Crystal record: SrYF5 (P4/mmm)

This crystal was modelled from BaLaF5 (P4/mmm) by replacing Ba by Sr, then replacing La by Y.

Method
VASP relaxed the cell in PBEsol, with PBE PAW potentials (F, Sr_sv, Y_sv), a 520 eV cutoff, Gaussian smearing of 0.02 eV, at least 30 steps in each loop of a response to a field. That geometry also served for G0W0@PBEsol (VASP). A copy was also relaxed with the machine-learned potential SevenNet-0+D3(BJ).

Computing times, on virtual CPUs of a shared Intel Xeon server
Method | k-points | One run
PBEsol (VASP) | 6×6×4 | 53 s on 1 CPU
r2SCAN (VASP) | 6×6×4 | 71 s on 4 CPUs
HSE06 (VASP) | 3×3×2 | 2.7 min on 2 CPUs
DSH (VASP) | 3×3×2 | 3.4 min on 2 CPUs
G0W0@PBEsol (VASP) | 4×4×2 | 9.8 min on 16 CPUs
evGW0@r2SCAN (VASP) | 4×4×2 | 18 min on 16 CPUs
RPA@r2SCAN (VASP) | n/a | 40 min on 16 CPUs
G0W0+BSE (VASP) | 5×5×3 | 7.6 min on 16 CPUs
SevenNet-0+D3(BJ) | n/a | under 1 s on 1 CPU
One run is the wall time to compute the 7-atom cell from scratch, at fixed geometry with those k-points, plus any analysis of its bands, orbitals and charges, which differs between methods. One run of DSH (VASP) leaves out the run for its permittivity. The time of a method with +BSE in its name includes its semilocal bands and screening, but not the run whose gap it borrows. The RPA's time for a cell covers about twenty starts of its program, on the primitive cell and several k-meshes, which count as one run.

A machine-learned potential finds that this structure, once disturbed, distorts and gains at least 28 meV per atom. The G0W0@PBEsol gap is rough, as its basis and k-mesh aren't fully converged.

Properties
Band gap (eV): PBEsol gives 6.38, G0W0@PBEsol gives 9.87
Formation energy (eV/atom): PBEsol gives −4.043, SevenNet-0+D3(BJ) gives −4.030
Volume per atom (Å³): PBEsol gives 12.81, SevenNet-0+D3(BJ) gives 13.28
Mean static permittivity: PBEsol gives 17.1
Bulk modulus (GPa): SevenNet-0+D3(BJ) gives 90
Harmonic-mean electron mass (m_e): PBEsol gives 0.795

In PBEsol the valence edge is mainly F p. The self-consistent evGW0@r2SCAN in the program VASP gives a band gap of 10.66 eV. Excitons were added by the Bethe-Salpeter equation (G0W0+BSE, in VASP), on PBEsol bands moved rigidly to the gap of G0W0@PBEsol. In tests, such excitons' binding energies lay up to 35% above those of published calculations. The ions are held still. In a polar crystal their screening weakens the real binding, at times severalfold if it is well under 1 eV. The equation's k-mesh and limited bands can put its refractive index 5% off, or 10% near the absorption edge. Too narrow a borrowed gap puts the excitons too low by as much, and an index too high. In G0W0+BSE, the lowest direct exciton's binding energy is 1.19 eV, the lowest bright exciton's energy is 8.69 eV and the mean refractive index at 589 nm is 1.61. The binding energy counts from the smallest direct gap, and that exciton is bright.

Stability
At 0 K, PBEsol finds no imaginary vibration at the zone centre, though SevenNet-0+D3(BJ) finds it unstable, with imaginary vibration in a supercell of 56 atoms (down to 113i cm⁻¹). The RPA's numerical error is about 5 meV per atom in a crystal with a clear gap and 15 in one without, or at times three times that, so it doesn't resolve smaller differences. In RPA@r2SCAN (VASP), at the PBEsol geometry and so with some strain energy, this crystal's formation energy from the elements is −4.275 eV/atom.

Structure
The crystal is tetragonal, P4/mmm (No. 123), with a = 3.777 Å, c = 6.287 Å. Its sites are F 1c (1/2, 1/2, 0), 4i (0, 1/2, 0.303); Sr 1a (0, 0, 0); Y 1d (1/2, 1/2, 1/2). Y has 8 F at 2.26 Å.